BaAs2Cl8 (C2/m)

BaAs2Cl8 was derived from BaAs2F8 (C2/m) by replacing F by Cl.

r2SCAN+D3(BJ): meta-GGA DFT (VASP), gave the structure
HSE06+D3: hybrid DFT (VASP), relaxed for itself

Computing times, on virtual CPUs of a shared Intel Xeon server
Method | k-points | One run
r2SCAN+D3(BJ) (VASP) | 5×5×3 | not given
r2SCAN+D3(BJ) (GPAW) | 5×5×3 | 3.5 min on 8 CPUs
r2SCAN+rVV10 (VASP) | 5×5×3 | not given
TASK (GPAW) | 5×5×3 | 5.1 min on 6 CPUs
HSE06+D3 (VASP) | 3×3×2 | not given
MN15 (VASP) | 3×3×2 | not given
One run is the wall time to compute the 11-atom cell from scratch, at fixed geometry with those k-points, plus any analysis of its bands, orbitals and charges, which differs between methods. Semilocal runs correct the energies, forces and stresses of HSE06+D3 (VASP) for a coarse k-mesh, and a single run's time leaves them out.

The cell's proportions changed by 23% as it relaxed. A machine-learned potential finds that this structure, once disturbed, distorts and gains at least 68 meV per atom. HSE06+D3 (VASP): In tests on layered crystals, this functional mostly had a layer's own lattice within 1%, but put the layers 2 to 3% too far apart. The HSE06+D3 k-mesh is coarse, which can put its gap about 0.05 eV off.

The crystal is monoclinic (C2/m). Its primitive cell in fractional coordinates:
a, b, c = 7.01, 7.01, 7.366 Å; α, β, γ = 89.39°, 89.39°, 56.4°
Cl 0.1279 0.1279 0.3908
Cl 0.8721 0.8721 0.6092
Cl 0.4809 0.4809 0.7469
Cl 0.5191 0.5191 0.2531
Cl 0.9555 0.4335 0.8121
Cl 0.0445 0.5665 0.1879
Cl 0.5665 0.0445 0.1879
Cl 0.4335 0.9555 0.8121
As 0.3371 0.3371 0.3687
As 0.6629 0.6629 0.6313
Ba 0 0 0

At 0 K, the machine-learned potential PET-MAD-S 1.6+D3(BJ) finds it unstable, with imaginary vibration at the zone centre (down to 48i cm⁻¹).

Property | Method and value
Band gap (eV) | r2SCAN+D3(BJ) gives 3.19, HSE06+D3 gives 3.95
Formation energy (eV/atom) | r2SCAN+D3(BJ) gives −1.298
Volume per atom (Å³) | r2SCAN+D3(BJ) gives 27.40, HSE06+D3 gives 29.86
Harmonic-mean electron mass (m_e) | r2SCAN+D3(BJ) gives 1.052

In r2SCAN+D3(BJ) the gap is indirect; the valence edge is mainly Cl p; the conduction edge is mainly As p and Cl p. MN15 typically makes a semiconductor's gap 1.1 eV too wide. The hybrid MN15 in the program VASP disagrees on the band gap, giving 5.57 eV.